Relaxed structures: TaNbP2

The amount of Si in TaNbP2 was varied, by putting it in place of one P atom (site 2 of 2) in cells of 32, 16 and 8 atoms. In each cell the atoms and the lattice relaxed.

Si substituting for P (site 2 of 2) in TaNbP2 (Pc), 6.25% Si, relaxed in PBEsol (GPAW):
32
Lattice="5.0059 -1.6603 5.6219 -1.6676 4.9842 5.622 -5.0011 -4.9793 5.6183" pbc="T T T"
P 0.001 0 0.93
Nb -1.646 -0.006 2.826
Ta 1.669 0.002 2.816
P 0.005 1.669 3.736
P 0.018 -1.664 3.756
Ta -3.331 -3.316 5.629
Ta -0.017 0.022 5.625
Nb 0.004 3.318 5.626
P -1.665 -1.653 6.546
Si 1.675 -1.668 6.542
P 1.673 1.648 6.546
P -1.667 1.658 6.556
Nb -3.337 -1.655 8.423
Ta -3.339 1.676 8.436
Nb 0.003 1.655 8.43
Ta -0.019 -1.652 8.45
P 1.665 -3.31 9.347
P 1.674 -0.011 9.338
P -1.674 -3.316 9.355
P -5.003 0.009 9.358
P -1.679 0.003 9.355
P 1.664 3.32 9.372
Nb -1.636 -4.963 11.232
Ta -1.662 -1.654 11.249
Nb 1.667 -1.657 11.239
Nb -1.696 1.642 11.237
Ta 1.705 1.643 11.24
P 0.007 -3.312 12.168
P -3.34 -0.007 12.173
P 0.004 0.024 12.164
Nb -1.666 0.005 14.047
Ta -1.661 -3.313 14.052

Si substituting for P (site 2 of 2) in TaNbP2 (Pc), 12.5% Si, relaxed in PBEsol (GPAW):
16
Lattice="-1.6765 -1.658 -5.6313 -0.0012 6.628 0.0016 6.7053 -0.0012 0.0005" pbc="T T T"
Ta 3.378 3.295 -5.626
P 1.675 1.657 -4.711
P 5.029 1.651 -4.692
Si 1.674 4.966 -4.702
P 5.032 4.971 -4.696
Nb 0 1.651 -2.821
Ta 3.349 1.658 -2.816
Ta -0.018 4.979 -2.796
Nb 3.368 4.968 -2.801
P 1.682 -0.008 -1.884
P 5.023 0.007 -1.866
P 1.673 3.322 -1.909
P 5.028 3.305 -1.89
Ta 1.657 1.676 -0.003
Nb 5.048 1.672 0
Nb 1.651 4.95 -0.006

Si substituting for P (site 2 of 2) in TaNbP2 (Pc), 25% Si, relaxed in PBEsol (GPAW):
8
Lattice="3.3775 3.3025 0.001 3.3793 -3.3041 -0.0002 1.6881 1.6502 -5.6551" pbc="T T T"
P 5.068 -1.651 -4.733
Si 5.068 1.646 -4.698
Nb 3.405 -1.654 -2.821
Ta 3.348 1.653 -2.816
P 1.685 -0.021 -1.896
P 5.069 0.02 -1.898
Nb 5.065 1.648 -0.013
Ta 1.693 1.652 -0.004
